Relaxed structures: ZrSiO4

In ZrSiO4, one Si atom in 10 was replaced by B, Ga or In. All runs used one cell of 60 atoms, in which the atoms and the lattice relaxed.

B substituting for Si in ZrSiO4 (I41/a), 1 in 10, spin-polarized, relaxed in r2SCAN:
{"group": "I-4", "cell": {"a": 10.551, "c": 10.534}, "sites": [["B", "2d", 0, 0.5, 0.75], ["O", "8g", 0.0135, 0.6278, 0.077], ["O", "8g", 0.0157, 0.1273, 0.1719], ["O", "8g", 0.0279, 0.6853, 0.3267], ["O", "8g", 0.0282, 0.1876, 0.9215], ["O", "8g", 0.0663, 0.6047, 0.8205], ["O", "8g", 0.071, 0.1152, 0.422], ["O", "8g", 0.0859, 0.173, 0.6724], ["O", "8g", 0.0865, 0.6764, 0.5742], ["O", "8g", 0.2139, 0.7282, 0.1721], ["O", "8g", 0.2161, 0.2253, 0.0783], ["Si", "2b", 0, 0, 0.5], ["Si", "8g", 0.099, 0.8007, 0.2493], ["Si", "8g", 0.1019, 0.2995, 0.0012], ["Zr", "2a", 0, 0, 0], ["Zr", "2c", 0, 0.5, 0.25], ["Zr", "8g", 0.0984, 0.3013, 0.5001], ["Zr", "8g", 0.0992, 0.795, 0.7485]]}

B substituting for Si in ZrSiO4 (I41/a), 1 in 10, spin-polarized, relaxed in PBEsol:
{"group": "I-4", "cell": {"a": 10.536, "c": 10.469}, "sites": [["B", "2d", 0, 0.5, 0.75], ["O", "8g", 0.0143, 0.6281, 0.0785], ["O", "8g", 0.0173, 0.1273, 0.171], ["O", "8g", 0.0279, 0.6844, 0.3281], ["O", "8g", 0.0282, 0.186, 0.9209], ["O", "8g", 0.0651, 0.6056, 0.823], ["O", "8g", 0.0713, 0.1162, 0.4211], ["O", "8g", 0.0847, 0.1728, 0.6717], ["O", "8g", 0.0859, 0.6761, 0.5756], ["O", "8g", 0.2145, 0.7285, 0.1711], ["O", "8g", 0.2172, 0.2257, 0.0792], ["Si", "2b", 0, 0, 0.5], ["Si", "8g", 0.0985, 0.8008, 0.2492], ["Si", "8g", 0.1016, 0.2993, 0.001], ["Zr", "2a", 0, 0, 0], ["Zr", "2c", 0, 0.5, 0.25], ["Zr", "8g", 0.0985, 0.3019, 0.5007], ["Zr", "8g", 0.0992, 0.7935, 0.7492]]}

Ga substituting for Si in ZrSiO4 (I41/a), 1 in 10, spin-polarized, relaxed in r2SCAN:
{"group": "I-4", "cell": {"a": 10.648, "c": 10.54}, "sites": [["Ga", "2d", 0, 0.5, 0.75], ["O", "8g", 0.0129, 0.128, 0.1718], ["O", "8g", 0.0154, 0.6271, 0.0778], ["O", "8g", 0.0268, 0.686, 0.3271], ["O", "8g", 0.027, 0.1851, 0.9232], ["O", "8g", 0.0734, 0.1137, 0.4235], ["O", "8g", 0.0834, 0.6673, 0.5807], ["O", "8g", 0.0837, 0.6267, 0.8327], ["O", "8g", 0.0855, 0.1702, 0.6726], ["O", "8g", 0.2111, 0.2326, 0.0763], ["O", "8g", 0.2143, 0.7285, 0.1723], ["Si", "2b", 0, 0, 0.5], ["Si", "8g", 0.0974, 0.3023, 0.998], ["Si", "8g", 0.1001, 0.7994, 0.2503], ["Zr", "2a", 0, 0, 0], ["Zr", "2c", 0, 0.5, 0.25], ["Zr", "8g", 0.1015, 0.8019, 0.7513], ["Zr", "8g", 0.1029, 0.2992, 0.5007]]}

Ga substituting for Si in ZrSiO4 (I41/a), 1 in 10, spin-polarized, relaxed in PBEsol:
{"group": "I-4", "cell": {"a": 10.635, "c": 10.477}, "sites": [["Ga", "2d", 0, 0.5, 0.75], ["O", "8g", 0.0139, 0.128, 0.1709], ["O", "8g", 0.0162, 0.6272, 0.0789], ["O", "8g", 0.0268, 0.685, 0.3281], ["O", "8g", 0.0273, 0.184, 0.9223], ["O", "8g", 0.0731, 0.1147, 0.4226], ["O", "8g", 0.0824, 0.6678, 0.5814], ["O", "8g", 0.0829, 0.6274, 0.8339], ["O", "8g", 0.0844, 0.1702, 0.6716], ["O", "8g", 0.2121, 0.2328, 0.0775], ["O", "8g", 0.2152, 0.7287, 0.1714], ["Si", "2b", 0, 0, 0.5], ["Si", "8g", 0.0975, 0.3023, 0.9978], ["Si", "8g", 0.1001, 0.7995, 0.2505], ["Zr", "2a", 0, 0, 0], ["Zr", "2c", 0, 0.5, 0.25], ["Zr", "8g", 0.1014, 0.8018, 0.7514], ["Zr", "8g", 0.1029, 0.2992, 0.5006]]}

In substituting for Si in ZrSiO4 (I41/a), 1 in 10, spin-polarized, relaxed in r2SCAN:
{"group": "I-4", "cell": {"a": 10.712, "c": 10.553}, "sites": [["In", "2d", 0, 0.5, 0.75], ["O", "8g", 0.0105, 0.1286, 0.1714], ["O", "8g", 0.0174, 0.6263, 0.0777], ["O", "8g", 0.026, 0.1844, 0.9239], ["O", "8g", 0.0265, 0.6864, 0.3268], ["O", "8g", 0.0746, 0.1124, 0.4241], ["O", "8g", 0.0807, 0.6601, 0.5847], ["O", "8g", 0.0855, 0.1692, 0.6727], ["O", "8g", 0.0934, 0.6385, 0.8375], ["O", "8g", 0.2078, 0.2377, 0.0744], ["O", "8g", 0.2153, 0.7283, 0.1729], ["Si", "2b", 0, 0, 0.5], ["Si", "8g", 0.0943, 0.3045, 0.9963], ["Si", "8g", 0.1014, 0.7985, 0.2508], ["Zr", "2a", 0, 0, 0], ["Zr", "2c", 0, 0.5, 0.25], ["Zr", "8g", 0.1027, 0.8072, 0.7529], ["Zr", "8g", 0.1059, 0.2969, 0.4998]]}

In substituting for Si in ZrSiO4 (I41/a), 1 in 10, spin-polarized, relaxed in PBEsol:
{"group": "I-4", "cell": {"a": 10.698, "c": 10.491}, "sites": [["In", "2d", 0, 0.5, 0.75], ["O", "8g", 0.0114, 0.1286, 0.1707], ["O", "8g", 0.0181, 0.6263, 0.0788], ["O", "8g", 0.0264, 0.6854, 0.3278], ["O", "8g", 0.0265, 0.1833, 0.9231], ["O", "8g", 0.0742, 0.1135, 0.4231], ["O", "8g", 0.0799, 0.6613, 0.585], ["O", "8g", 0.0844, 0.1694, 0.6716], ["O", "8g", 0.0923, 0.6388, 0.8387], ["O", "8g", 0.2089, 0.2377, 0.0759], ["O", "8g", 0.2163, 0.7285, 0.172], ["Si", "2b", 0, 0, 0.5], ["Si", "8g", 0.0945, 0.3044, 0.9963], ["Si", "8g", 0.1015, 0.7986, 0.2512], ["Zr", "2a", 0, 0, 0], ["Zr", "2c", 0, 0.5, 0.25], ["Zr", "8g", 0.1025, 0.807, 0.7529], ["Zr", "8g", 0.1056, 0.297, 0.4995]]}
